Relaxed structures from a DFT study of Pd on Si's site in SiC (F-43m)

They can include metastable forms and reference structures, such as a clean host or a free molecule. Learned potentials proposed many of the starting structures, and made any amorphous part.

A periodic cell (C36PdSi35, charge +1, net moment 1 μB), relaxed in DD-RSH-CAM:
72
Lattice="0 -4.3567 8.7134 8.7134 0 4.3567 -4.3567 8.7134 0" pbc="T T T"
C -1.091 3.274 1.093
C 1.164 1.164 1.155
Si 2.208 -0.025 2.2
Si -0.027 2.197 2.201
Si -2.18 4.366 2.186
Si 0.004 6.529 2.177
C 1.093 -1.086 3.273
C -1.095 1.094 3.276
C 3.275 1.097 3.273
C 1.1 3.275 3.268
C -1.086 5.449 3.267
C 3.272 5.455 3.269
C 1.084 7.623 3.268
Si 0.008 4.358 4.347
Si 2.156 6.524 4.345
Si 0.006 0.01 4.359
Si 4.359 0.002 4.364
Si -2.177 2.19 4.363
Si 2.182 2.185 4.361
Si 6.51 2.199 4.391
Si 4.355 4.368 4.363
Si -2.167 6.54 4.357
Pd 4.366 8.692 4.358
C 3.273 -1.087 5.447
C 1.097 1.092 5.444
C -1.065 3.269 5.424
C 3.268 3.277 5.447
C -3.258 5.448 5.439
C 1.091 5.444 5.447
C 5.447 5.459 5.447
C 5.432 1.097 5.456
C 3.153 7.578 5.551
Si 0.035 -2.161 6.516
Si 4.368 -2.169 6.535
Si 2.187 0.009 6.532
Si 0.009 2.181 6.53
Si 4.348 2.189 6.542
Si -2.135 4.375 6.498
Si 2.18 4.359 6.536
Si 6.496 0.025 6.573
Si 4.369 6.527 6.561
C -3.142 3.206 7.514
C 1.1 -1.088 7.622
C 5.429 -1.086 7.646
C -1.072 1.078 7.62
C 3.267 1.093 7.628
C 1.091 3.269 7.624
C 5.445 3.272 7.627
C -1.073 5.449 7.616
C 3.264 5.443 7.634
Si 2.21 -2.162 8.684
Si 6.536 -2.172 8.717
Si 0.011 -0.004 8.716
Si 4.349 0.004 8.719
Si -2.146 2.164 8.722
Si 2.176 2.177 8.709
Si 0.006 4.356 8.708
Si 4.362 4.357 8.717
C 5.444 -3.261 9.804
C 3.274 -1.082 9.812
C 7.626 -1.083 9.8
C 1.093 1.088 9.803
C 5.452 1.085 9.803
C -1.079 3.265 9.802
C 3.269 3.266 9.8
Si 4.361 -2.173 10.896
Si 2.182 0.004 10.892
Si 6.541 0.002 10.896
Si 4.351 2.165 10.87
Si 2.158 4.329 10.874
C 7.552 -3.196 11.924
C 5.442 -1.078 11.984

A periodic cell (C36PdSi35, net moment 2 μB), relaxed in DD-RSH-CAM:
72
Lattice="0 -4.3567 8.7134 8.7134 0 4.3567 -4.3567 8.7134 0" pbc="T T T"
C 1.172 1.17 1.137
C -1.095 3.278 1.088
Si 2.195 -0.023 2.184
Si -0.022 2.195 2.18
Si -2.18 4.361 2.185
Si 0.007 6.533 2.183
C 1.089 -1.092 3.266
C -1.093 1.092 3.257
C 3.271 1.091 3.269
C 1.094 3.272 3.266
C -1.088 5.448 3.269
C 3.262 5.447 3.272
C 1.089 7.626 3.272
Si 0.001 0.011 4.343
Si 4.36 0.002 4.361
Si -2.178 2.18 4.356
Si 2.179 2.182 4.356
Si 6.511 2.207 4.365
Si 0.001 4.351 4.352
Si 4.349 4.368 4.361
Si -2.175 6.536 4.36
Si 2.16 6.519 4.36
C 3.27 -1.087 5.446
C 1.093 1.091 5.438
C 5.439 1.096 5.447
C -1.076 3.261 5.427
C 3.265 3.27 5.447
C -3.266 5.445 5.447
C 1.079 5.43 5.446
C 5.446 5.442 5.452
C 3.158 7.515 5.563
Si 0.009 -2.153 6.516
Si 2.182 0.008 6.53
Si 6.513 0.002 6.546
Si 0.002 2.174 6.532
Si 4.354 2.183 6.538
Si -2.158 4.358 6.518
Si 2.177 4.353 6.54
Si 0.005 6.536 6.533
Si 4.355 6.513 6.554
C -3.14 3.175 7.548
C 1.099 -1.085 7.615
C 5.426 -1.089 7.638
C -1.068 1.067 7.624
C 3.266 1.094 7.627
C 1.088 3.262 7.627
C 5.445 3.267 7.628
C -1.08 5.442 7.615
C 3.266 5.423 7.646
Pd 0.003 -4.354 8.71
Si 2.201 -2.163 8.681
Si 6.534 -2.176 8.712
Si 0.013 -0.007 8.712
Si 4.351 0.001 8.715
Si -2.153 2.151 8.723
Si 2.178 2.178 8.719
Si 4.358 4.349 8.728
Si -0.001 4.353 8.709
C 5.435 -3.264 9.796
C 3.271 -1.082 9.803
C 7.625 -1.071 9.779
C 1.092 1.086 9.806
C 5.449 1.085 9.799
C -1.08 3.257 9.802
C 3.269 3.263 9.818
Si 4.356 -2.172 10.891
Si 2.181 0.002 10.892
Si 6.539 0 10.891
Si 4.355 2.163 10.889
Si 2.166 4.359 10.889
C 7.533 -3.133 11.901
C 5.424 -1.067 11.981

A periodic cell (C36PdSi35, charge -1, net moment 3 μB), relaxed in DD-RSH-CAM:
72
Lattice="0 -4.3567 8.7134 8.7134 0 4.3567 -4.3567 8.7134 0" pbc="T T T"
C -1.087 3.271 1.09
C 1.207 1.202 1.204
Si 2.192 0.002 2.186
Si 0.007 2.188 2.185
Si -2.178 4.356 2.179
Si 2.182 4.357 2.18
Si 0 6.535 2.177
C 1.093 -1.088 3.271
C -1.087 1.099 3.266
C 3.288 1.086 3.286
C 1.093 3.286 3.281
C -1.087 5.444 3.267
C 3.259 5.445 3.27
C 1.085 7.622 3.268
Si 0.001 0.011 4.346
Si 4.369 0.002 4.366
Si -2.177 2.178 4.36
Si 2.183 2.182 4.354
Si 6.527 2.191 4.356
Si 0.004 4.355 4.359
Si 4.349 4.369 4.358
Si -2.177 6.535 4.355
Si 2.171 6.53 4.362
C 3.271 -1.091 5.447
C 1.094 1.092 5.444
C -1.078 3.267 5.428
C 3.266 3.27 5.45
C -3.268 5.445 5.44
C 1.075 5.434 5.446
C 5.446 5.442 5.45
C 5.448 1.091 5.454
C 3.158 7.514 5.559
Si -0.003 -2.169 6.524
Si 2.18 -0.001 6.533
Si 6.533 -0.001 6.545
Si -0.003 2.177 6.532
Si 4.358 2.181 6.537
Si -2.176 4.351 6.525
Si 2.178 4.361 6.538
Si 0.004 6.534 6.536
Si 4.356 6.527 6.547
C -3.159 3.154 7.513
C 1.099 -1.093 7.62
C 5.428 -1.088 7.635
C -1.071 1.069 7.625
C 3.265 1.091 7.623
C 1.086 3.265 7.621
C 5.447 3.266 7.628
C -1.092 5.444 7.614
C 3.269 5.429 7.644
Pd 0.003 -4.352 8.715
Si 2.19 -2.176 8.715
Si 6.532 -2.176 8.713
Si 0.009 -0.011 8.71
Si 4.357 0 8.715
Si -2.172 2.167 8.71
Si 2.176 2.178 8.714
Si 4.354 4.348 8.724
Si -0.012 4.357 8.703
C 5.425 -3.271 9.784
C 3.279 -1.071 9.802
C 7.626 -1.069 9.782
C 1.09 1.085 9.802
C 5.444 1.078 9.786
C -1.086 3.263 9.799
C 3.264 3.258 9.806
Si 4.356 -2.174 10.891
Si 6.533 0.002 10.89
Si 4.357 2.165 10.888
Si 2.166 4.36 10.884
C 7.508 -3.153 11.867
C 5.428 -1.07 11.984

A periodic cell (C36PdSi35, charge -2, net moment 2 μB), relaxed in DD-RSH-CAM:
72
Lattice="0 -4.3567 8.7134 8.7134 0 4.3567 -4.3567 8.7134 0" pbc="T T T"
C -1.09 3.265 1.09
C 1.239 1.193 1.192
Si 2.196 0.006 2.174
Si 0.02 2.168 2.163
Si -2.18 4.359 2.175
Si -0.001 6.534 2.18
C 1.093 -1.086 3.265
C -1.085 1.096 3.259
C 3.29 1.087 3.292
C 1.094 3.284 3.272
C -1.091 5.444 3.268
C 3.257 5.46 3.273
C 1.071 7.623 3.269
Si -0.002 0.007 4.343
Si 4.364 0.004 4.37
Si -2.17 2.177 4.359
Si 2.181 2.182 4.352
Si 6.521 2.182 4.351
Si 0.005 4.349 4.352
Si 4.347 4.381 4.357
Si -2.187 6.534 4.358
Si 2.162 6.543 4.368
C 3.267 -1.093 5.449
C 1.093 1.088 5.442
C -1.07 3.268 5.421
C 3.263 3.275 5.449
C -3.268 5.439 5.446
C 1.069 5.426 5.44
C 5.446 5.451 5.448
C 5.435 1.096 5.458
C 3.117 7.523 5.554
Si -0.018 -2.191 6.543
Si 2.173 -0.008 6.537
Si 6.529 -0.002 6.534
Si -0.005 2.174 6.532
Si 4.352 2.182 6.537
Si -2.166 4.344 6.535
Si 2.174 4.364 6.535
Si 0.009 6.534 6.537
Si 4.339 6.55 6.526
C -3.109 3.154 7.514
C 1.1 -1.106 7.625
C 5.424 -1.077 7.64
C -1.062 1.057 7.629
C 3.26 1.09 7.626
C 1.09 3.261 7.621
C 5.445 3.265 7.627
C -1.078 5.443 7.611
C 3.271 5.431 7.639
Si 2.199 -2.189 8.718
Si 6.528 -2.174 8.709
Si 0.013 -0.02 8.713
Si 4.359 0.004 8.721
Si -2.161 2.176 8.704
Si 2.178 2.178 8.721
Pd -4.353 4.356 8.711
Si -0.008 4.356 8.701
Si 4.352 4.35 8.726
C 5.423 -3.27 9.777
C 3.282 -1.063 9.805
C 7.627 -1.076 9.784
C 1.091 1.083 9.806
C 5.448 1.083 9.788
C -1.072 3.26 9.802
C 3.266 3.26 9.813
Si 4.357 -2.172 10.891
Si 2.189 0.005 10.897
Si 6.536 0.002 10.893
Si 4.379 2.186 10.907
Si 2.161 4.366 10.895
C 7.469 -3.157 11.877
C 5.421 -1.058 11.988

A periodic cell (C36PdSi35, charge -4), relaxed in DD-RSH-CAM:
72
Lattice="0 -4.3567 8.7134 8.7134 0 4.3567 -4.3567 8.7134 0" pbc="T T T"
C -1.092 3.269 1.086
C 1.235 1.219 1.229
Si 0.014 2.152 2.149
Si 2.16 0.003 2.155
Si -2.183 4.352 2.162
Si 2.182 4.355 2.182
Si -0.005 6.538 2.173
C 1.089 -1.096 3.27
C -1.088 1.097 3.262
C 3.285 1.073 3.289
C 1.084 3.289 3.274
C -1.095 5.441 3.258
C 3.247 5.446 3.268
C 1.071 7.62 3.266
Si -0.007 0.005 4.333
Si 2.173 2.177 4.338
Si 6.548 2.158 4.337
Si 4.34 4.372 4.349
Si 4.365 -0.002 4.366
Si -0.003 4.35 4.353
Si -2.194 6.526 4.351
Si 2.184 6.554 4.373
C 3.263 -1.102 5.446
C 1.088 1.086 5.436
C -1.081 3.272 5.418
C 3.255 3.266 5.445
C -3.276 5.435 5.43
C 1.057 5.423 5.433
C 5.438 5.434 5.445
C 5.439 1.086 5.451
C 3.117 7.48 5.585
Si -0.026 -2.204 6.542
Si 2.166 -0.013 6.532
Si 6.554 -0.014 6.514
Si -0.022 2.169 6.525
Si 4.354 2.173 6.527
Si -2.21 4.335 6.548
Si 2.17 4.365 6.532
Si 0.004 6.523 6.539
Si 4.333 6.548 6.515
C -3.134 3.115 7.474
C 1.095 -1.103 7.614
C 5.418 -1.081 7.632
C -1.073 1.054 7.626
C 3.255 1.085 7.616
C 1.077 3.255 7.611
C 5.445 3.256 7.62
C -1.095 5.433 7.607
C 3.271 5.416 7.644
Pd 0 -4.347 8.71
Si 2.159 -2.215 8.72
Si 6.524 -2.181 8.705
Si 0.006 -0.021 8.702
Si 4.352 -0.008 8.714
Si -2.204 2.187 8.69
Si 2.173 2.175 8.711
Si 6.536 2.166 8.717
Si 4.346 4.338 8.722
Si -0.024 4.353 8.695
C 5.411 -3.283 9.77
C 3.269 -1.07 9.796
C 7.624 -1.073 9.768
C 1.085 1.08 9.798
C 5.43 1.067 9.772
C 3.255 3.248 9.799
C -1.086 3.253 9.793
Si 4.348 -2.18 10.885
Si 6.525 -0.004 10.882
Si 4.364 2.181 10.905
Si 2.18 4.368 10.902
C 7.464 -3.13 11.826
C 5.416 -1.067 11.984

A periodic cell (C36PdSi35, charge -3, net moment 1 μB), relaxed in DD-RSH-CAM:
72
Lattice="0 -4.3567 8.7134 8.7134 0 4.3567 -4.3567 8.7134 0" pbc="T T T"
C -1.092 3.274 1.092
C 1.244 1.224 1.196
Si 2.173 0.008 2.157
Si 0.024 2.171 2.152
Si -2.181 4.355 2.175
Si 2.187 4.353 2.183
Si -0.004 6.536 2.181
C -1.081 1.097 3.25
C 1.087 -1.092 3.265
C 3.283 1.079 3.291
C 1.088 3.287 3.279
C -1.095 5.443 3.272
C 3.247 5.445 3.272
C 1.069 7.619 3.274
Si -0.004 0.008 4.337
Si 2.179 2.182 4.347
Si 6.528 2.186 4.346
Si 4.364 0.002 4.37
Si -2.172 2.169 4.356
Si -0.004 4.346 4.36
Si 4.34 4.376 4.356
Si -2.193 6.532 4.36
Si 2.167 6.535 4.372
C 1.09 1.092 5.439
C -1.083 3.263 5.428
C 1.056 5.417 5.44
C 3.264 -1.096 5.453
C 5.44 1.092 5.455
C 3.26 3.271 5.452
C -3.274 5.44 5.454
C 5.443 5.432 5.452
C 3.118 7.474 5.555
Si 2.172 -0.002 6.536
Si 6.547 -0.017 6.514
Si -0.012 2.169 6.537
Si 4.358 2.18 6.536
Si 2.173 4.366 6.54
Si 0.006 6.525 6.541
Si 4.336 6.54 6.516
Si -0.025 -2.185 6.557
Si -2.193 4.332 6.559
C -3.124 3.116 7.525
C 1.106 -1.095 7.621
C 5.426 -1.084 7.635
C -1.06 1.052 7.635
C 3.262 1.093 7.626
C 1.087 3.258 7.623
C 5.446 3.264 7.631
C -1.087 5.439 7.617
C 3.274 5.424 7.651
Pd 0.006 -4.352 8.713
Si 2.186 -2.19 8.721
Si 6.529 -2.179 8.713
Si 0.015 -0.021 8.712
Si 4.365 0.004 8.716
Si -2.178 2.168 8.709
Si 2.179 2.18 8.726
Si 4.35 4.346 8.736
Si -0.013 4.355 8.704
C 5.42 -3.276 9.781
C 3.288 -1.06 9.798
C 7.627 -1.071 9.776
C 1.091 1.082 9.808
C 5.446 1.08 9.781
C -1.079 3.256 9.8
C 3.263 3.256 9.823
Si 4.351 -2.174 10.892
Si 6.533 0 10.893
Si 4.373 2.174 10.919
Si 2.172 4.375 10.917
C 7.464 -3.119 11.869
C 5.412 -1.056 11.988
